Relaxed structures: PtNb2S6

The Nb and Pt atoms of PtNb2S6 were arranged in different patterns on the sites that they share. All patterns used one cell of 18 atoms with 6 of these sites, and the atoms and the lattice relaxed.

PtNb2S6 (P-1), C2/m order, relaxed in r2SCAN+D3(BJ) (VASP):
{"group": "P-1", "cell": {"a": 3.437, "b": 6.611, "c": 8.277, "alpha": 75.33, "beta": 90.0, "gamma": 74.94}, "sites": [["Nb", "2i", 0.3189, 0.3613, 0.6487], ["Pt", "1a", 0, 0, 0], ["S", "2i", 0.0339, 0.9328, 0.2986], ["S", "2i", 0.3173, 0.366, 0.351], ["S", "2i", 0.3666, 0.267, 0.966]]}

PtNb2S6 (P-1), C2/m order, relaxed in rev-vdW-DF2 (VASP):
{"group": "P-1", "cell": {"a": 3.425, "b": 6.578, "c": 8.242, "alpha": 104.02, "beta": 90.0, "gamma": 105.09}, "sites": [["Nb", "2i", 0.3186, 0.6375, 0.6473], ["Pt", "1a", 0, 0, 0], ["S", "2i", 0.0328, 0.0652, 0.3012], ["S", "2i", 0.3192, 0.6381, 0.3483], ["S", "2i", 0.3641, 0.7281, 0.9657]]}

PtNb2S6 (P-1), P-1 order, unstable to distortion according to a learned potential, relaxed in rev-vdW-DF2 (VASP):
{"group": "P-1", "cell": {"a": 6.715, "b": 6.735, "c": 8.907, "alpha": 99.97, "beta": 111.83, "gamma": 104.23}, "sites": [["Nb", "1a", 0, 0, 0], ["Nb", "1d", 0.5, 0, 0], ["Nb", "2i", 0.44, 0.3082, 0.3062], ["Pt", "2i", 0.0115, 0.3295, 0.3284], ["S", "2i", 0.1518, 0.0262, 0.3104], ["S", "2i", 0.1683, 0.7138, 0.9761], ["S", "2i", 0.1709, 0.4151, 0.6295], ["S", "2i", 0.3258, 0.9335, 0.6898], ["S", "2i", 0.329, 0.288, 0.0137], ["S", "2i", 0.3389, 0.6221, 0.3642]]}

PtNb2S6 (P1), relaxed in rev-vdW-DF2 (VASP):
18
Lattice="-6.5298 1.6749 0.1403 0.0088 6.7318 0.0035 2.33 3.3644 -7.9398" pbc="T T T"
S -2.373 6.78 -7.578
S -2.641 10.125 -7.529
S -4.36 5.121 -5.472
S -4.598 8.479 -5.398
Pt -2.777 3.347 -5.14
S -1.059 5.1 -5.106
Nb -2.707 7.05 -4.971
S -0.866 8.518 -5.003
Nb -1.501 4.888 -2.751
S -3.238 3.252 -2.73
S -3.237 6.663 -2.667
S 0.446 3.313 -2.518
Nb -1.31 8.299 -2.484
S 0.395 6.599 -2.443
Nb -0.086 3.12 -0.187
S -1.639 5.103 -0.236
Pt -0.017 0.142 -0.056
S -1.956 1.634 -0.098
